Relaxed structures: Zr3Ga4

Biaxial strain was applied to Zr3Ga4 in the (001) plane. Positive strain is tensile. The atoms and the rest of the lattice relaxed, so that the only stress is the imposed one.

Zr3Ga4 (Immm), -1% biaxial strain in the (001) plane, relaxed in r2SCAN (VASP):
{"group": "Immm", "cell": {"a": 3.784, "b": 3.871, "c": 17.54}, "sites": [["Ga", "4i", 0, 0, 0.4332], ["Ga", "4j", 0, 0.5, 0.3504], ["Zr", "2a", 0, 0, 0], ["Zr", "4j", 0, 0.5, 0.1906]]}

Zr3Ga4 (Immm), -1% biaxial strain in the (001) plane, relaxed in PBEsol (GPAW):
{"group": "Immm", "cell": {"a": 3.701, "b": 3.882, "c": 17.58}, "sites": [["Ga", "4i", 0, 0, 0.433], ["Ga", "4j", 0, 0.5, 0.3495], ["Zr", "2a", 0, 0, 0], ["Zr", "4j", 0, 0.5, 0.192]]}

Zr3Ga4 (Immm), -0.5% biaxial strain in the (001) plane, relaxed in r2SCAN (VASP):
{"group": "Immm", "cell": {"a": 3.803, "b": 3.89, "c": 17.498}, "sites": [["Ga", "4i", 0, 0, 0.4331], ["Ga", "4j", 0, 0.5, 0.3502], ["Zr", "2a", 0, 0, 0], ["Zr", "4j", 0, 0.5, 0.1902]]}

Zr3Ga4 (Immm), -0.5% biaxial strain in the (001) plane, relaxed in PBEsol (GPAW):
{"group": "Immm", "cell": {"a": 3.72, "b": 3.902, "c": 17.53}, "sites": [["Ga", "4i", 0, 0, 0.4329], ["Ga", "4j", 0, 0.5, 0.3494], ["Zr", "2a", 0, 0, 0], ["Zr", "4j", 0, 0.5, 0.1915]]}

Zr3Ga4 (Immm), +0.5% biaxial strain in the (001) plane, relaxed in r2SCAN (VASP):
{"group": "Immm", "cell": {"a": 3.841, "b": 3.929, "c": 17.419}, "sites": [["Ga", "4i", 0, 0, 0.4329], ["Ga", "4j", 0, 0.5, 0.35], ["Zr", "2a", 0, 0, 0], ["Zr", "4j", 0, 0.5, 0.1894]]}

Zr3Ga4 (Immm), +0.5% biaxial strain in the (001) plane, relaxed in PBEsol (GPAW):
{"group": "Immm", "cell": {"a": 3.757, "b": 3.941, "c": 17.438}, "sites": [["Ga", "4i", 0, 0, 0.4327], ["Ga", "4j", 0, 0.5, 0.3492], ["Zr", "2a", 0, 0, 0], ["Zr", "4j", 0, 0.5, 0.1906]]}

Zr3Ga4 (Immm), +1% biaxial strain in the (001) plane, relaxed in r2SCAN (VASP):
{"group": "Immm", "cell": {"a": 3.86, "b": 3.949, "c": 17.38}, "sites": [["Ga", "4i", 0, 0, 0.4327], ["Ga", "4j", 0, 0.5, 0.3499], ["Zr", "2a", 0, 0, 0], ["Zr", "4j", 0, 0.5, 0.189]]}

Zr3Ga4 (Immm), +1% biaxial strain in the (001) plane, relaxed in PBEsol (GPAW):
{"group": "Immm", "cell": {"a": 3.776, "b": 3.961, "c": 17.395}, "sites": [["Ga", "4i", 0, 0, 0.4326], ["Ga", "4j", 0, 0.5, 0.3491], ["Zr", "2a", 0, 0, 0], ["Zr", "4j", 0, 0.5, 0.1902]]}

Zr3Ga4 (Immm), +1% biaxial strain in the (001) plane, other dimensions held, relaxed in r2SCAN (VASP):
{"group": "Immm", "cell": {"a": 3.86, "b": 3.949, "c": 17.457}, "sites": [["Ga", "4i", 0, 0, 0.4328], ["Ga", "4j", 0, 0.5, 0.3499], ["Zr", "2a", 0, 0, 0], ["Zr", "4j", 0, 0.5, 0.1892]]}

Zr3Ga4 (Immm), +1% biaxial strain in the (001) plane, other dimensions held, relaxed in PBEsol (GPAW):
{"group": "Immm", "cell": {"a": 3.776, "b": 3.961, "c": 17.482}, "sites": [["Ga", "4i", 0, 0, 0.4326], ["Ga", "4j", 0, 0.5, 0.3491], ["Zr", "2a", 0, 0, 0], ["Zr", "4j", 0, 0.5, 0.1903]]}
